Relaxed structures: SnPt3S8

Sheets with different numbers of (0001) layers were taken from layered SnPt3S8, stacked as in the bulk. Each sheet stands free in vacuum, and its atoms and in-plane lattice relaxed.

A sheet of SnPt3S8 (P-3m1), 1 layer, relaxed in PBE+D3(BJ) (GPAW):
12
Lattice="7.1374 0 0 -3.5687 6.1812 0 0 0 15.5886" pbc="T T F"
S 5.353 0.902 6.468
S 0.111 4.185 6.468
S 3.458 4.185 6.468
S 1.784 1.03 6.563
Pt 0 0 7.794
Pt 3.569 0 7.794
Sn -1.784 3.091 7.794
Pt 1.784 3.091 7.794
S 1.784 5.151 9.026
S 0.111 1.996 9.12
S 3.458 1.996 9.12
S -1.784 5.279 9.12

A sheet of SnPt3S8 (P-3m1), 2 layers, relaxed in PBE+D3(BJ) (GPAW):
24
Lattice="7.169 0 0 -3.5845 6.2086 0 0 0 20.5694" pbc="T T F"
S 5.377 0.896 6.448
S 0.12 4.208 6.448
S 3.464 4.208 6.448
S 1.792 1.035 6.536
Sn -1.792 3.104 7.736
Pt 3.585 0 7.776
Pt 7.168 0 7.776
Pt 1.792 3.105 7.776
S 1.792 5.174 8.983
S 0.099 2.012 9.073
S 3.485 2.012 9.073
S -1.792 5.288 9.073
S 5.377 0.92 11.496
S 0.099 4.196 11.496
S 3.485 4.196 11.496
S 1.792 1.035 11.586
Pt 0.001 0 12.794
Pt 3.584 0 12.794
Sn -1.792 3.104 12.834
Pt 1.792 3.104 12.794
S 1.792 5.174 14.033
S 0.12 2 14.121
S 3.464 2 14.121
S -1.792 5.312 14.121
